Relaxed structures: WSTe

One point defect at a time was put into a sheet of WSTe: Te-on-W antisite (12-fold site); S-on-W antisite (6-fold site). The perfect cell has 36 atoms. Its lattice was held, and the atoms relaxed.

A sheet of WSTe, relaxed in HSE06:
36
Lattice="0 -11.4836 0 10.0158 5.7418 0 0 0 16.7955" pbc="T T F"
Te 0 -7.335 6.555
Te 3.339 -7.335 6.555
Te 6.677 -7.335 6.555
Te 0 -1.593 6.555
Te 3.339 -1.593 6.555
Te 6.677 -1.593 6.555
S 1.669 -10.183 6.873
S 1.669 -4.441 6.873
S 5.008 -4.441 6.873
S 8.346 -4.441 6.873
S 5.008 1.3 6.873
S 8.346 1.3 6.873
W 0 -9.323 8.398
W 3.339 -9.323 8.398
W 1.669 -6.281 8.398
W 5.008 -6.281 8.398
W 8.346 -6.281 8.398
W 0 -3.581 8.398
W 3.339 -3.581 8.398
W 6.677 -3.581 8.398
W 1.669 -0.539 8.398
W 5.008 -0.539 8.398
W 8.346 -0.539 8.398
W 6.677 2.161 8.398
S 1.669 -10.183 9.922
S 1.669 -4.441 9.922
S 5.008 -4.441 9.922
S 8.346 -4.441 9.922
S 5.008 1.3 9.922
S 8.346 1.3 9.922
Te 0 -7.335 10.24
Te 3.339 -7.335 10.24
Te 6.677 -7.335 10.24
Te 0 -1.593 10.24
Te 3.339 -1.593 10.24
Te 6.677 -1.593 10.24

A neutral Te-on-W antisite (12-fold site) in a sheet of WSTe, 36-atom cell, relaxed in HSE06 (doubtful: the result may have an error that comes from the set-up or the analysis):
36
Lattice="0 -11.4836 0 10.0158 5.7418 0 0 0 16.7955" pbc="T T F"
Te 6.668 -7.363 6.511
Te 6.686 -1.621 6.511
Te 3.35 -1.538 6.524
Te 10.004 4.203 6.524
Te 3.46 -7.466 6.554
Te 9.894 -1.725 6.554
S 1.669 -4.214 6.797
S 1.669 -10.164 6.91
S 8.255 -4.513 6.856
S 4.997 -4.435 6.869
S 5.099 1.229 6.856
S 8.357 1.307 6.869
W 3.468 -9.417 8.398
W 5.089 -6.257 8.398
W 8.305 -6.329 8.398
Te 1.669 -6.081 8.398
W 9.886 -3.675 8.398
W 6.657 -3.586 8.398
W 3.408 -3.465 8.398
W 5.049 -0.587 8.398
W 1.669 -0.54 8.398
W 8.266 -0.515 8.398
W 6.697 2.156 8.398
W 9.947 2.276 8.398
S 1.669 -10.164 9.885
S 8.255 -4.513 9.939
S 4.997 -4.435 9.926
S 5.099 1.229 9.939
S 8.357 1.307 9.926
S 1.669 -4.214 9.999
Te 3.46 -7.466 10.241
Te 9.894 -1.725 10.241
Te 6.668 -7.363 10.285
Te 6.686 -1.621 10.285
Te 3.35 -1.538 10.272
Te 10.004 4.203 10.272

A neutral Te-on-W antisite (12-fold site) in a sheet of WSTe, 36-atom cell, relaxed in r2SCAN (doubtful: the result may have an error that comes from the set-up or the analysis):
36
Lattice="0 -11.5994 0 10.106 5.7997 0 0 0 16.7955" pbc="T T F"
Te 3.498 -7.545 6.549
Te 6.733 -7.442 6.514
Te 9.977 -1.745 6.549
Te 3.379 -1.551 6.527
Te 6.742 -1.643 6.514
Te 10.096 4.249 6.527
S 1.684 -4.248 6.792
S 1.684 -10.259 6.907
S 8.328 -4.557 6.854
S 5.036 -4.484 6.867
S 5.147 1.243 6.854
S 8.438 1.316 6.867
W 3.501 -9.516 8.398
W 8.381 -6.384 8.398
W 5.134 -6.319 8.398
Te 1.684 -6.139 8.398
W 9.973 -3.716 8.398
W 6.711 -3.633 8.398
W 3.436 -3.506 8.398
W 5.093 -0.584 8.398
W 1.684 -0.53 8.398
W 8.341 -0.519 8.398
W 6.763 2.166 8.398
W 10.039 2.294 8.398
S 1.684 -10.259 9.888
S 8.328 -4.557 9.941
S 5.036 -4.484 9.929
S 5.147 1.243 9.941
S 8.438 1.316 9.929
S 1.684 -4.248 10.004
Te 3.498 -7.545 10.247
Te 9.977 -1.745 10.247
Te 6.733 -7.442 10.282
Te 3.379 -1.551 10.269
Te 6.742 -1.643 10.282
Te 10.096 4.249 10.269

A neutral S-on-W antisite (6-fold site) in a sheet of WSTe, 36-atom cell, relaxed in HSE06:
36
Lattice="0 -11.4836 0 10.0158 5.7418 0 0 0 16.7955" pbc="T T F"
Te 6.625 -7.327 6.506
Te 3.39 -1.586 6.506
Te 3.276 -7.332 6.586
Te 0 -7.22 6.571
Te 6.74 -1.59 6.586
Te 0 -1.536 6.552
S 1.843 -10.193 6.884
S 4.92 -4.462 6.865
S 8.173 -4.451 6.884
S 1.658 -4.344 6.86
S 5.095 1.28 6.865
S 8.358 1.397 6.86
S 0 -10.235 8.398
W 3.451 -9.371 8.398
W 4.98 -6.302 8.398
W 8.228 -6.309 8.398
W 1.644 -6.159 8.398
W 6.564 -3.629 8.398
W 0 -3.507 8.398
W 3.311 -3.517 8.398
W 1.787 -0.567 8.398
W 5.036 -0.561 8.398
W 8.372 -0.417 8.398
W 6.705 2.225 8.398
S 1.843 -10.193 9.911
S 4.92 -4.462 9.93
S 8.173 -4.451 9.911
S 1.658 -4.344 9.935
S 5.095 1.28 9.93
S 8.358 1.397 9.935
Te 3.276 -7.332 10.209
Te 0 -7.22 10.225
Te 6.74 -1.59 10.209
Te 0 -1.536 10.243
Te 6.625 -7.327 10.289
Te 3.39 -1.586 10.289

A neutral S-on-W antisite (6-fold site) in a sheet of WSTe, 36-atom cell, relaxed in PBEsol:
36
Lattice="0 -11.4151 0 9.9648 5.7075 0 0 0 16.7955" pbc="T T F"
Te 6.597 -7.28 6.491
Te 3.368 -1.573 6.491
Te 0 -1.528 6.536
Te 3.267 -7.284 6.566
Te 0 -7.218 6.575
Te 6.698 -1.576 6.566
S 1.648 -4.327 6.849
S 8.317 1.38 6.849
S 1.826 -10.124 6.874
S 4.896 -4.428 6.855
S 8.138 -4.417 6.874
S 5.069 1.279 6.855
S 0 -10.144 8.398
W 3.441 -9.298 8.398
W 4.96 -6.259 8.398
W 8.195 -6.274 8.398
W 1.64 -6.136 8.398
W 6.524 -3.591 8.398
W 0 -3.492 8.398
W 3.291 -3.496 8.398
W 1.77 -0.566 8.398
W 5.005 -0.552 8.398
W 8.325 -0.428 8.398
W 6.674 2.211 8.398
S 1.826 -10.124 9.922
S 4.896 -4.428 9.941
S 8.138 -4.417 9.922
S 1.648 -4.327 9.946
S 5.069 1.279 9.941
S 8.317 1.38 9.946
Te 3.267 -7.284 10.23
Te 0 -7.218 10.22
Te 6.698 -1.576 10.23
Te 6.597 -7.28 10.304
Te 3.368 -1.573 10.304
Te 0 -1.528 10.26

A neutral S-on-W antisite (6-fold site) in a sheet of WSTe, 36-atom cell, relaxed in r2SCAN:
36
Lattice="0 -11.5994 0 10.106 5.7997 0 0 0 16.7955" pbc="T T F"
Te 6.681 -7.404 6.505
Te 3.425 -1.604 6.505
Te 3.3 -7.407 6.593
Te 0 -7.285 6.559
Te 6.806 -1.607 6.593
Te 0 -1.547 6.559
S 1.887 -10.299 6.867
S 4.958 -4.507 6.862
S 8.219 -4.5 6.867
S 1.671 -4.384 6.858
S 5.148 1.293 6.862
S 8.435 1.415 6.858
S 0 -10.37 8.398
W 3.492 -9.475 8.398
W 5.023 -6.357 8.398
W 8.289 -6.36 8.398
W 1.649 -6.21 8.398
W 6.614 -3.675 8.398
W 3.339 -3.559 8.398
W 0 -3.548 8.398
W 1.817 -0.56 8.398
W 5.083 -0.557 8.398
W 8.457 -0.41 8.398
W 6.767 2.241 8.398
S 1.887 -10.299 9.928
S 4.958 -4.507 9.934
S 8.219 -4.5 9.928
S 1.671 -4.384 9.938
S 5.148 1.293 9.934
S 8.435 1.415 9.938
Te 3.3 -7.407 10.202
Te 0 -7.285 10.236
Te 6.806 -1.607 10.202
Te 0 -1.547 10.237
Te 6.681 -7.404 10.29
Te 3.425 -1.604 10.29
